Computed properties of SnZn2S3 (I4/mmm)

This crystal was built from SnGe2Te3 (I4/mmm; itself made from GeTe by substitution) by replacing Te by S, then replacing Ge by Zn.

How was it computed?
VASP relaxed the cell in PBE, with PBE PAW potentials (S, Zn, Sn_d), a 500 eV cutoff, Gaussian smearing of 0.1 eV. A copy was also relaxed with the machine-learned potential PET-MAD-S 1.6.

Computing times, on virtual CPUs of a shared server
Method | k-points | One run
PBE (VASP) | 9×9×9 | 4.5 min on 1 CPU
PET-MAD-S 1.6 | n/a | under 1 s on 1 CPU
One run is the wall time to compute the 6-atom cell from scratch, at fixed geometry with those k-points, plus any analysis of its bands, orbitals and charges, which differs between methods.

A machine-learned potential finds that this structure, once disturbed, distorts and gains at least 167 meV per atom. The density of states is a broadened average over interpolated bands, and can be 20% or more from the value at the Fermi level itself. The formation energy's elemental references include the S8 molecule.

Where are the atoms?
Tetragonal, I4/mmm (No. 139), with a = 3.859 Å, c = 15.756 Å
Zn 4e (0, 0, 0.1716)
Sn 2b (0, 0, 1/2)
S 4e (0, 0, 0.3260), 2a (0, 0, 0)

What does the calculation predict?
Property | PBE | PET-MAD-S 1.6
Formation energy (eV/atom) | −0.375 | −0.525
Volume per atom (Å³) | 19.55 | 18.99
Density of states at E_F (states/eV per atom) | 0.19 | n/a

It has no band gap in PBE.

What is known of its stability?
At 0 K, PET-MAD-S 1.6 finds it unstable, with imaginary vibration at the zone centre (down to 118i cm⁻¹).